Relaxed structures: Sn4S3Se5

In Sn4S3Se5, one S atom in 6 (site 1 of 3) was replaced by P, As or Bi. All runs used one cell of 24 atoms, in which the atoms and the lattice relaxed.

Sn4S3Se5 (Pm), relaxed in r2SCAN+D3(BJ) (VASP):
{"group": "Pm", "cell": {"a": 6.148, "b": 3.768, "c": 13.021, "beta": 90.39}, "sites": [["S", "1a", 0.7642, 0, 0.3298], ["S", "1b", 0.2316, 0.5, 0.4166], ["S", "1b", 0.7672, 0.5, 0.0864], ["Se", "1a", 0.2518, 0, 0.6643], ["Se", "1a", 0.2617, 0, 0.1705], ["Se", "1a", 0.7392, 0, 0.836], ["Se", "1b", 0.2554, 0.5, 0.9176], ["Se", "1b", 0.7368, 0.5, 0.5788], ["Sn", "1a", 0.0007, 0, 0.0039], ["Sn", "1a", 0.9959, 0, 0.4953], ["Sn", "1b", 0.0008, 0.5, 0.2515], ["Sn", "1b", 0.9947, 0.5, 0.7493]]}

Sn4S3Se5 (Pm), relaxed in PBE+D3(BJ) (VASP):
{"group": "Pm", "cell": {"a": 5.949, "b": 3.78, "c": 13.064, "beta": 90.36}, "sites": [["S", "1a", 0.7536, 0, 0.3306], ["S", "1b", 0.2435, 0.5, 0.4157], ["S", "1b", 0.7544, 0.5, 0.0867], ["Se", "1a", 0.2654, 0, 0.6645], ["Se", "1a", 0.2718, 0, 0.1703], ["Se", "1a", 0.7267, 0, 0.8358], ["Se", "1b", 0.266, 0.5, 0.9181], ["Se", "1b", 0.727, 0.5, 0.5786], ["Sn", "1a", 0.9983, 0, 0.0041], ["Sn", "1a", 0.9989, 0, 0.4951], ["Sn", "1b", 0.9953, 0.5, 0.7493], ["Sn", "1b", 0.9992, 0.5, 0.2515]]}

P substituting for S (site 1 of 3) in Sn4S3Se5 (Pm), 1 in 6, relaxed in r2SCAN+D3(BJ) (VASP):
24
Lattice="-5.8993 3.8037 -0.1056 5.8993 3.8037 0.1056 -0.2626 -3.8037 -13.1036" pbc="T T T"
Se -1.688 -1.902 -12.012
Se -1.724 1.902 -11.998
Se -4.461 0.013 -11.048
Se 1.438 -0.013 -10.943
Sn -0.108 -1.902 -9.794
Sn -0.122 1.902 -9.817
Se -1.698 -0.002 -8.704
Se -1.698 3.806 -8.704
Se -4.478 1.902 -7.663
Se 1.42 1.902 -7.588
Sn -0.167 0.01 -6.483
Sn -0.167 3.793 -6.483
S -1.611 1.902 -5.442
S 4.324 1.902 -5.303
S 1.272 0.042 -4.373
S 1.272 3.761 -4.373
Sn -0.176 1.902 -3.3
Sn -0.102 5.706 -3.317
Se -1.704 3.776 -2.142
Se 4.195 3.831 -2.036
P 1.45 5.706 -1.253
S 1.421 1.902 -1.233
Sn -5.787 3.813 -0.172
Sn 0.113 3.795 -0.066

P substituting for S (site 1 of 3) in Sn4S3Se5 (Pm), 1 in 6, relaxed in PBE+D3(BJ) (VASP):
24
Lattice="-5.67 3.8257 -0.1022 5.67 3.8257 0.1022 -0.2438 -3.8257 -13.1587" pbc="T T T"
Se -1.668 -1.913 -12.087
Se -1.712 1.913 -12.073
Se -4.195 0.012 -11.087
Se 1.475 -0.012 -10.985
Sn -0.11 1.913 -9.859
Sn -0.099 -1.913 -9.838
Se -1.71 -0.002 -8.746
Se -1.71 3.828 -8.746
Se -4.237 1.913 -7.683
Se 1.435 1.913 -7.603
Sn -0.177 0.009 -6.501
Sn -0.177 3.817 -6.501
S -1.63 1.913 -5.459
S 4.082 1.913 -5.32
S 1.278 0.044 -4.383
S 1.278 3.782 -4.383
Sn -0.178 1.913 -3.309
Sn -0.093 5.739 -3.317
Se -1.728 3.788 -2.141
Se 3.942 3.864 -2.039
P 1.525 5.739 -1.274
S 1.449 1.913 -1.244
Sn -5.532 3.822 -0.184
Sn 0.138 3.829 -0.082

As substituting for S (site 1 of 3) in Sn4S3Se5 (Pm), 1 in 6, relaxed in r2SCAN+D3(BJ) (VASP):
24
Lattice="-5.899 3.8147 -0.1233 5.899 3.8147 0.1233 -0.3078 -3.8147 -13.1352" pbc="T T T"
Se -1.718 -1.907 -12.034
Se -1.741 1.907 -12.037
Se -4.496 0.022 -11.068
Se 1.403 -0.022 -10.945
Sn -0.146 -1.907 -9.799
Sn -0.158 1.907 -9.845
Se -1.74 0.001 -8.727
Se -1.74 3.814 -8.727
Se -4.527 1.907 -7.685
Se 1.373 1.907 -7.612
Sn -0.215 0.019 -6.506
Sn -0.215 3.796 -6.506
S -1.652 1.907 -5.445
S 4.283 1.907 -5.299
S 1.235 0.053 -4.407
S 1.235 3.761 -4.407
Sn -0.128 5.722 -3.361
Sn -0.196 1.907 -3.306
Se -1.707 3.785 -2.125
Se 4.192 3.844 -2.002
As 1.582 5.722 -1.301
S 1.422 1.907 -1.25
Sn -5.764 3.84 -0.17
Sn 0.135 3.79 -0.047

As substituting for S (site 1 of 3) in Sn4S3Se5 (Pm), 1 in 6, relaxed in PBE+D3(BJ) (VASP):
24
Lattice="-5.6715 3.8399 -0.1262 5.6715 3.8399 0.1262 -0.301 -3.8399 -13.2001" pbc="T T T"
Se -1.702 -1.92 -12.112
Se -1.734 1.92 -12.129
Se -4.238 0.023 -11.116
Se 1.433 -0.023 -10.99
Sn -0.156 1.92 -9.897
Sn -0.142 -1.92 -9.844
Se -1.763 0.002 -8.776
Se -1.763 3.838 -8.776
Se -4.295 1.92 -7.712
Se 1.377 1.92 -7.632
Sn -0.237 0.019 -6.531
Sn -0.237 3.821 -6.531
S -1.682 1.92 -5.464
S 4.034 1.92 -5.317
S 1.231 0.057 -4.423
S 1.231 3.783 -4.423
Sn -0.114 5.76 -3.375
Sn -0.206 1.92 -3.318
Se -1.743 3.795 -2.122
Se 3.929 3.884 -1.995
S 1.451 1.92 -1.271
As 1.681 5.76 -1.333
Sn -5.506 3.859 -0.183
Sn 0.166 3.821 -0.057

Bi substituting for S (site 1 of 3) in Sn4S3Se5 (Pm), 1 in 6, relaxed in r2SCAN+D3(BJ) (VASP):
24
Lattice="-5.9993 3.8361 -0.1686 5.9993 3.8361 0.1686 -0.3957 -3.8361 -13.2291" pbc="T T T"
Se -1.808 -1.918 -12.086
Se -1.842 1.918 -12.109
Se -4.696 0.029 -11.137
Se 1.303 -0.029 -10.969
Sn -0.271 1.918 -9.916
Sn -0.222 -1.918 -9.816
Se -1.845 -0.006 -8.777
Se -1.845 3.842 -8.777
Se -4.708 1.918 -7.763
Se 1.273 1.918 -7.701
Sn -0.303 0.035 -6.571
Sn -0.303 3.801 -6.571
S -1.722 1.918 -5.459
S 4.338 1.918 -5.284
S 1.196 0.099 -4.507
S 1.196 3.737 -4.507
Sn -0.086 5.754 -3.477
Sn -0.209 1.918 -3.332
Se -1.726 3.821 -2.135
Se 4.273 3.851 -1.966
Bi 2.014 5.754 -1.37
S 1.407 1.918 -1.292
Sn -5.883 3.886 -0.168
Sn 0.117 3.786 0.001

Bi substituting for S (site 1 of 3) in Sn4S3Se5 (Pm), 1 in 6, relaxed in PBE+D3(BJ) (VASP):
24
Lattice="-5.7893 3.86 -0.072 5.7893 3.86 0.072 -0.1669 -3.86 -13.3005" pbc="T T T"
Se -1.681 -1.93 -12.186
Se -1.707 1.93 -12.208
Se -4.311 0.043 -11.089
Se 1.478 -0.043 -11.017
Sn -0.126 1.93 -9.978
Sn -0.074 -1.93 -9.836
Se -1.729 0.002 -8.831
Se -1.729 3.858 -8.831
Se -4.331 1.93 -7.678
Se 1.439 1.93 -7.731
Sn -0.168 0.045 -6.604
Sn -0.168 3.815 -6.604
S -1.613 1.93 -5.493
S 4.236 1.93 -5.438
S 1.335 0.112 -4.517
S 1.335 3.748 -4.517
Sn 0.033 5.79 -3.539
Sn -0.108 1.93 -3.343
Se -1.684 3.857 -2.184
Se 4.105 3.863 -2.112
Bi 2.05 5.79 -1.342
S 1.438 1.93 -1.229
Sn -5.717 3.906 -0.072
Sn 0.072 3.814 0
